Relaxed structures: Li4RhH4

One point defect at a time was put into Li4RhH4: H vacancy; Rh vacancy; Li interstitial. The perfect cell has 36 atoms. Its lattice was held, and the atoms relaxed.

Li4RhH4 (I4/m), relaxed in PBEsol (GPAW):
{"group": "I4/m", "cell": {"a": 6.252, "c": 4.068}, "sites": [["H", "8h", 0.0666, 0.7357, 0], ["Li", "8h", 0.1119, 0.7191, 0.5], ["Rh", "2a", 0, 0, 0]]}

A neutral H vacancy in Li4RhH4 (I4/m), 36-atom cell, relaxed in PBEsol (GPAW):
35
Lattice="0 -6.2523 -4.0676 0 -6.2523 4.0676 -6.2523 0 4.0676" pbc="T T T"
Li -0.703 -8.018 -2.054
Li -1.716 -5.528 -2.059
Li -1.31 -10.08 0
H -0.416 -7.894 0
Li -2.428 -7.625 0
H -4.611 -6.629 0
Rh -0.003 -6.246 0
H -1.647 -5.82 0
Li -3.815 -4.861 0
Li -1.335 -3.769 0
H -0.438 -1.771 0
Rh -0.029 -0.07 0
H -3.528 -11.031 2.015
H -1.494 -9.788 2.009
Rh -3.139 -9.374 2.021
H -4.786 -8.965 2.026
H -2.73 -7.729 2.031
Li -4.525 -6.952 2.005
Li -5.536 -4.508 1.978
Rh -3.139 -3.122 2.047
H -4.786 -2.713 2.042
H -2.73 -1.477 2.036
Li -0.703 -8.018 2.054
Li -1.716 -5.528 2.059
H -3.528 -4.779 2.053
H -1.494 -3.535 2.058
Li -4.891 -8.679 4.068
Li -2.42 -7.624 4.068
H -4.609 -6.666 4.068
H -1.646 -5.806 4.068
Li -3.816 -4.876 4.068
H -5.829 -4.606 4.068
Li -4.896 -2.435 4.068
Li -4.525 -6.952 6.13
Li -5.536 -4.508 6.157

A neutral Rh vacancy in Li4RhH4 (I4/m), 36-atom cell, relaxed in PBEsol (GPAW):
{"group": "I4/m", "cell": {"a": 8.842, "c": 8.135}, "sites": [["H", "8h", 0.0932, 0.1657, 0.5], ["H", "8h", 0.1265, 0.2026, 0], ["H", "16i", 0.09, 0.6703, 0.2465], ["Li", "8h", 0.0791, 0.7001, 0], ["Li", "8h", 0.0913, 0.6993, 0.5], ["Li", "16i", 0.0924, 0.2005, 0.2448], ["Rh", "2b", 0, 0, 0.5], ["Rh", "4d", 0, 0.5, 0.25]]}

A neutral Li interstitial in Li4RhH4 (I4/m), 36-atom cell, relaxed in PBEsol (GPAW):
{"group": "I-4", "cell": {"a": 8.842, "c": 8.135}, "sites": [["H", "8g", 0.0814, 0.3531, 0.8716], ["H", "8g", 0.0821, 0.859, 0.1354], ["H", "8g", 0.0913, 0.8448, 0.6115], ["H", "8g", 0.0913, 0.3512, 0.3738], ["Li", "2a", 0, 0, 0], ["Li", "8g", 0.0479, 0.3369, 0.6098], ["Li", "8g", 0.0521, 0.8368, 0.3731], ["Li", "8g", 0.0539, 0.3293, 0.1278], ["Li", "8g", 0.0622, 0.8, 0.8444], ["Rh", "8g", 0.241, 0.246, 0.8804]]}
